Relaxed structures: Cu2OSe

The amount of F in Cu2OSe was varied, by putting it in place of one O atom in cells of 32 and 16 atoms. In each cell the atoms and the lattice relaxed.

F substituting for O in Cu2OSe (P-4m2), 12.5% F, relaxed in PBE (VASP):
{"group": "I-42m", "cell": {"a": 9.218, "c": 11.872}, "sites": [["Cu", "8i", 0.1242, 0.1242, 0.5996], ["Cu", "8i", 0.1344, 0.1344, 0.1113], ["Cu", "16j", 0.1197, 0.3715, 0.9032], ["F", "2a", 0, 0, 0], ["O", "2b", 0, 0, 0.5], ["O", "4c", 0, 0.5, 0], ["O", "8i", 0.2491, 0.2491, 0.0035], ["Se", "4d", 0, 0.5, 0.25], ["Se", "4e", 0, 0, 0.2481], ["Se", "8i", 0.2382, 0.2382, 0.7588]]}

F substituting for O in Cu2OSe (P-4m2), 25% F, relaxed in PBE (VASP):
{"group": "I-4m2", "cell": {"a": 6.522, "c": 11.976}, "sites": [["Cu", "8i", 0, 0.2353, 0.1469], ["Cu", "8i", 0, 0.2529, 0.6486], ["F", "2c", 0, 0.5, 0.25], ["O", "2d", 0, 0.5, 0.75], ["O", "4e", 0, 0, 0.2522], ["Se", "2a", 0, 0, 0], ["Se", "2b", 0, 0, 0.5], ["Se", "4f", 0, 0.5, 0.0051]]}
